Computed properties of Ta2Nb2As3P (P1)

Ta2Nb2As3P was modelled from NbP (I41md) by replacing 75% of the P by As in an ordered pattern, then replacing 50% of the Nb by Ta in an ordered pattern.

Structure relaxed by PBE in the program VASP. Also run on that structure: LAK (VASP). Relaxed separately: the machine-learned potential PET-MAD-S 1.6.

Computing times, on virtual CPUs of a shared server
Method | k-points | One run
PBE (VASP) | 8×8×8 | 2.4 min on 6 CPUs
LAK (VASP) | 8×8×8 | 5.5 min on 6 CPUs
PET-MAD-S 1.6 | n/a | under 1 s on 1 CPU
One run is the wall time to compute the 8-atom cell from scratch, at fixed geometry with those k-points, plus any analysis of its bands, orbitals and charges, which differs between methods.

The density of states is a broadened average over interpolated bands, and can be 20% or more from the value at the Fermi level itself. The formation energy's elemental references include orthorhombic P.

The crystal is triclinic (P1). Its primitive cell in POSCAR format:
Ta2Nb2As3P
1.0
3.4482 3.4317 0.0012
3.4452 -3.4287 -0.001
1.7239 1.7139 -5.8288
As P Ta Nb
3 1 2 2
Direct
0.0864 0.0025 0.8349
0.5786 0.4976 0.8349
0.0842 0.2503 0.3331
0.5804 0.7501 0.337
0.5055 0.9943 0.0043
0.5045 0.2495 0.493
0.99 0.5056 0.0051
0.0009 0.7502 0.4966

Property | PBE | PET-MAD-S 1.6 | LAK
Formation energy (eV/atom) | −0.698 | −0.789 | n/a
Volume per atom (Å³) | 17.23 | 17.07 | n/a
Bulk modulus (GPa) | n/a | 163 | n/a
Density of states within 0.4 eV of E_F (states/eV per atom) | 0.23 | n/a | 0.19

It has no band gap in PBE, and the states at the Fermi level are mainly Nb d and Ta d.

At 0 K, PET-MAD-S 1.6 finds no imaginary vibration in a supercell of 64 atoms.